BaFe2P4 (Fddd)

The starting structure is that of BaCu2P4 (Fddd), with Cu replaced by Fe.

VASP relaxed the atoms and the lattice in PBE, with PBE PAW potentials (P, Fe_pv, Ba_sv_GW), a 520 eV cutoff, Gaussian smearing of 0.1 eV and 6×6×6 k-points along the computed cell's own vectors. The spins are collinear and spin–orbit coupling is left out, so no moment has an orbital part. An atom's moment is the part within a sphere round it, so the atoms' moments needn't add up to the cell's.

Computing times, on virtual CPUs of a shared Intel Xeon server
Method | k-points | Work | Runs | Total CPU time
PBE (VASP) | 6×6×6 | 1 cell of 14 atoms, relaxed | 7 | 10 h
A total includes any relaxation, mostly from another method's geometry, and further runs for band edges, spin states, other properties or references, whose cells and meshes can differ.

The PBE formation energy is against the pure elements, each relaxed by the same method, and has no fitted corrections. In a test on known compounds, such values lay typically 0.05 eV per atom from measured enthalpies, and over 0.18 in one case of ten. It doesn't show whether the crystal is stable against other compounds.

Property | Method and value
Net spin moment of the 14-atom cell | PBE gives 0.00 μB
Formation energy | PBE gives −0.624 eV/atom
Volume | PBE gives 17.47 Å³ per atom

In PBE the state given has no atom with a moment of 0.1 μB or more, and no gap or one of under 0.1 eV. Its spins started with sizes of 3 μB on Fe. The crystal was first relaxed from a start with parallel spins, and two other patterns of signs were then tried at that geometry. Both ended with much the same moments as the first. An order that wasn't tried may lie lower. The relaxation kept the symmetry of the atoms and their starting spins. Any distortions of under 0.02 Å were then averaged out.

The crystal is orthorhombic, Fddd (No. 70, origin choice 1), with a = 5.386 Å, b = 9.505 Å, c = 19.113 Å. These and the sites are of the conventional cell, and the computed one has 14 atoms.

Element | Site | Position | Spin moment in PBE (μB)
P | 32h | 0.3023, 0.0620, 0.1901 | 0.00
Fe | 16g | 0, 0, 0.1226 | 0.00
Ba | 8b | 0, 0, 1/2 | 0.00